Relaxed structures: TiNiSi

In TiNiSi, every Ni atom was replaced by Pd or Pt. Each began in the structure of TiNiSi, and the atoms and the lattice relaxed within its symmetry.

TiPtSi (F-43m), held on the lattice of TiNiSi, relaxed in PBEsol (Quantum ESPRESSO):
{"group": "F-43m", "cell": {"a": 5.517}, "sites": [["Pt", "4c", 0.25, 0.25, 0.25], ["Si", "4b", 0, 0, 0.5], ["Ti", "4a", 0, 0, 0]]}
